Trigonal MgBeZnSe3 from first principles

This crystal was derived from MgHgZnSe3 (P3m1; itself made from ZnSe by substitution) by replacing Hg by Be.

How was it computed?
Structure relaxed by HSE06 in our DFT code. Relaxed separately: r2SCAN (our DFT code), the machine-learned potential MACE-MPA-0 and SCAN (GPAW).

Computing times, on virtual CPUs of a shared AMD EPYC server
Method | k-points | One run
HSE06 (our DFT code) | 7×7×2 | 43 s on 2 CPUs
r2SCAN (our DFT code) | 7×7×2 | 22 s on 1 CPU
SCAN (GPAW) | 7×7×2 | not given
r2SCANh (our DFT code) | 5×5×2 | 64 s on 1 CPU
MACE-MPA-0 | n/a | under 1 s on 1 CPU
One run is the wall time to compute the 6-atom cell from scratch, at fixed geometry with those k-points, plus any analysis of its bands, orbitals and charges, which differs between methods. Semilocal runs correct the energies, forces and stresses of r2SCANh (our DFT code) for a coarse k-mesh, and a single run's time leaves them out.

Where are the atoms?
The crystal is trigonal (P3m1). Its primitive cell in fractional coordinates:
a, b, c = 3.945, 3.945, 9.834 Å; α, β, γ = 90°, 90°, 120°
Mg 0 0 0.9949
Zn 0.3333 0.6667 0.348
Se 0.6667 0.3333 0.8897
Se 0.3333 0.6667 0.5974
Se 0 0 0.2554
Be 0.6667 0.3333 0.6646

Mg has 4 Se at 2.50 to 2.56 Å; Be has 4 Se at 2.21 to 2.37 Å; Zn has 4 Se at 2.45 Å.

What does the calculation predict?
Band gap (eV): HSE06 gives 3.18, r2SCAN gives 2.75, SCAN gives 2.72
Formation energy (eV/atom): HSE06 gives −1.001, r2SCAN gives −1.015, MACE-MPA-0 gives −0.859, SCAN gives −0.988
Volume per atom (Å³): HSE06 gives 22.09, r2SCAN gives 22.00, MACE-MPA-0 gives 22.70, SCAN gives 21.86
Bulk modulus (GPa): MACE-MPA-0 gives 59
Harmonic-mean electron mass (m_e): r2SCAN gives 0.183, SCAN gives 0.181
Harmonic-mean hole mass (m_e): r2SCAN gives 0.39, SCAN gives 0.38

In HSE06 the gap is direct. SCAN+rVV10 in the program VASP has no result, as its relaxation didn't settle in 14 steps.

What is known of its stability?
At 0 K, HSE06 finds no imaginary vibration at the zone centre.